Sn4GeSe6 (C2/m)

Sn4GeSe6 was built from Sn5Se6 (C2/m) by replacing 20% of the Sn by Ge in an ordered pattern.

r2SCAN: meta-GGA DFT (our DFT code), gave the structure
PBEsol: plane-wave DFT (our DFT code), relaxed for itself

Computing times, on virtual CPUs of a shared AMD EPYC server
Method | k-points | One run
r2SCAN (our DFT code) | 6×6×5 | 89 s on 2 CPUs
PBEsol (our DFT code) | 6×6×5 | 97 s on 1 CPU
HSE06 (our DFT code) | 6×6×5 | 78 s on 12 CPUs
One run is the wall time to compute the 11-atom cell from scratch, at fixed geometry with those k-points, plus any analysis of its bands, orbitals and charges, which differs between methods.

The density of states is a broadened average over interpolated bands, and can be 20% or more from the value at the Fermi level itself.

The crystal is monoclinic (C2/m). Its primitive cell in JSON:
{"lattice_angstrom": [[3.5799, -6.0875, -0.0038], [3.5799, 6.0875, -0.0038], [-2.3429, 0.0, 6.7353]], "species": ["Se", "Se", "Se", "Se", "Se", "Se", "Ge", "Sn", "Sn", "Sn", "Sn"], "fractional": [[0.2335, 0.2335, 0.7499], [0.7665, 0.7665, 0.2501], [0.0744, 0.4066, 0.242], [0.9256, 0.5934, 0.758], [0.5934, 0.9256, 0.758], [0.4066, 0.0744, 0.242], [0.0, 0.0, 0.0], [0.6692, 0.3308, 0.0], [0.3308, 0.6692, 0.0], [0.8354, 0.1646, 0.5], [0.1646, 0.8354, 0.5]]}

Formation energy (eV/atom): r2SCAN gives −0.347, PBEsol gives −0.370
Volume per atom (Å³): r2SCAN gives 26.68, PBEsol gives 25.86
Bulk modulus (GPa): PBEsol gives 46
Density of states within 0.4 eV of E_F (states/eV per atom): r2SCAN gives 0.36, PBEsol gives 0.40

It has no band gap in r2SCAN, and the states at the Fermi level are mainly Se p and Sn s. It has none in HSE06 either. GAM in the program VASP disagrees on the volume per atom, giving 31.97 Å³.

At 0 K, r2SCAN finds no imaginary vibration at the zone centre. Its r2SCAN energy of mixing from Sn5Se6 and Ge5Se6 in the C2/m structure is +4 meV/atom.